Relaxed structures: Cs2ClBr

Biaxial strain was applied to Cs2ClBr in the (001) plane. Positive strain is tensile. The atoms and the rest of the lattice relaxed, so that the only stress is the imposed one.

Cs2ClBr (P4/mmm), relaxed in PBEsol (Quantum ESPRESSO):
{"group": "P4/mmm", "cell": {"a": 5.878, "c": 4.158}, "sites": [["Br", "1d", 0.5, 0.5, 0.5], ["Cl", "1b", 0, 0, 0.5], ["Cs", "2f", 0, 0.5, 0]]}

Cs2ClBr (P4/mmm), relaxed in PBEsol+D3(BJ) (GPAW):
{"group": "P4/mmm", "cell": {"a": 5.768, "c": 4.082}, "sites": [["Br", "1d", 0.5, 0.5, 0.5], ["Cl", "1b", 0, 0, 0.5], ["Cs", "2f", 0, 0.5, 0]]}

Cs2ClBr (P4/mmm), -3% biaxial strain in the (001) plane, relaxed in PBEsol (Quantum ESPRESSO):
{"group": "P4/mmm", "cell": {"a": 5.701, "c": 4.231}, "sites": [["Br", "1d", 0.5, 0.5, 0.5], ["Cl", "1b", 0, 0, 0.5], ["Cs", "2f", 0, 0.5, 0]]}

Cs2ClBr (P4/mmm), -3% biaxial strain in the (001) plane, relaxed in PBEsol+D3(BJ) (GPAW):
{"group": "P4/mmm", "cell": {"a": 5.595, "c": 4.169}, "sites": [["Br", "1d", 0.5, 0.5, 0.5], ["Cl", "1b", 0, 0, 0.5], ["Cs", "2f", 0, 0.5, 0]]}

Cs2ClBr (P4/mmm), -3% biaxial strain in the (001) plane, relaxed in r2SCAN (VASP):
{"group": "P4/mmm", "cell": {"a": 5.813, "c": 4.314}, "sites": [["Br", "1d", 0.5, 0.5, 0.5], ["Cl", "1b", 0, 0, 0.5], ["Cs", "2f", 0, 0.5, 0]]}

Cs2ClBr (P4/mmm), -1.5% biaxial strain in the (001) plane, relaxed in PBEsol (Quantum ESPRESSO):
{"group": "P4/mmm", "cell": {"a": 5.79, "c": 4.192}, "sites": [["Br", "1d", 0.5, 0.5, 0.5], ["Cl", "1b", 0, 0, 0.5], ["Cs", "2f", 0, 0.5, 0]]}

Cs2ClBr (P4/mmm), -1.5% biaxial strain in the (001) plane, relaxed in PBEsol+D3(BJ) (GPAW):
{"group": "P4/mmm", "cell": {"a": 5.682, "c": 4.123}, "sites": [["Br", "1d", 0.5, 0.5, 0.5], ["Cl", "1b", 0, 0, 0.5], ["Cs", "2f", 0, 0.5, 0]]}

Cs2ClBr (P4/mmm), -1.5% biaxial strain in the (001) plane, relaxed in r2SCAN (VASP):
{"group": "P4/mmm", "cell": {"a": 5.903, "c": 4.275}, "sites": [["Br", "1d", 0.5, 0.5, 0.5], ["Cl", "1b", 0, 0, 0.5], ["Cs", "2f", 0, 0.5, 0]]}

Cs2ClBr (P4/mmm), +1.5% biaxial strain in the (001) plane, relaxed in PBEsol (Quantum ESPRESSO):
{"group": "P4/mmm", "cell": {"a": 5.966, "c": 4.13}, "sites": [["Br", "1d", 0.5, 0.5, 0.5], ["Cl", "1b", 0, 0, 0.5], ["Cs", "2f", 0, 0.5, 0]]}

Cs2ClBr (P4/mmm), +1.5% biaxial strain in the (001) plane, relaxed in PBEsol+D3(BJ) (GPAW):
{"group": "P4/mmm", "cell": {"a": 5.855, "c": 4.046}, "sites": [["Br", "1d", 0.5, 0.5, 0.5], ["Cl", "1b", 0, 0, 0.5], ["Cs", "2f", 0, 0.5, 0]]}

Cs2ClBr (P4/mmm), +1.5% biaxial strain in the (001) plane, relaxed in r2SCAN (VASP):
{"group": "P4/mmm", "cell": {"a": 6.083, "c": 4.21}, "sites": [["Br", "1d", 0.5, 0.5, 0.5], ["Cl", "1b", 0, 0, 0.5], ["Cs", "2f", 0, 0.5, 0]]}

Cs2ClBr (P4/mmm), +3% biaxial strain in the (001) plane, relaxed in PBEsol (Quantum ESPRESSO):
{"group": "P4/mmm", "cell": {"a": 6.054, "c": 4.106}, "sites": [["Br", "1d", 0.5, 0.5, 0.5], ["Cl", "1b", 0, 0, 0.5], ["Cs", "2f", 0, 0.5, 0]]}

Cs2ClBr (P4/mmm), +3% biaxial strain in the (001) plane, relaxed in PBEsol+D3(BJ) (GPAW):
{"group": "P4/mmm", "cell": {"a": 5.941, "c": 4.015}, "sites": [["Br", "1d", 0.5, 0.5, 0.5], ["Cl", "1b", 0, 0, 0.5], ["Cs", "2f", 0, 0.5, 0]]}

Cs2ClBr (P4/mmm), +3% biaxial strain in the (001) plane, relaxed in r2SCAN (VASP):
{"group": "P4/mmm", "cell": {"a": 6.173, "c": 4.185}, "sites": [["Br", "1d", 0.5, 0.5, 0.5], ["Cl", "1b", 0, 0, 0.5], ["Cs", "2f", 0, 0.5, 0]]}

Cs2ClBr (P4/mmm), +3% biaxial strain in the (001) plane, other dimensions held, relaxed in PBEsol (Quantum ESPRESSO):
{"group": "P4/mmm", "cell": {"a": 6.054, "c": 4.158}, "sites": [["Br", "1d", 0.5, 0.5, 0.5], ["Cl", "1b", 0, 0, 0.5], ["Cs", "2f", 0, 0.5, 0]]}

Cs2ClBr (P4/mmm), +3% biaxial strain in the (001) plane, other dimensions held, relaxed in PBEsol+D3(BJ) (GPAW):
{"group": "P4/mmm", "cell": {"a": 5.941, "c": 4.082}, "sites": [["Br", "1d", 0.5, 0.5, 0.5], ["Cl", "1b", 0, 0, 0.5], ["Cs", "2f", 0, 0.5, 0]]}

Cs2ClBr (P4/mmm), +3% biaxial strain in the (001) plane, other dimensions held, relaxed in r2SCAN (VASP):
{"group": "P4/mmm", "cell": {"a": 6.173, "c": 4.24}, "sites": [["Br", "1d", 0.5, 0.5, 0.5], ["Cl", "1b", 0, 0, 0.5], ["Cs", "2f", 0, 0.5, 0]]}
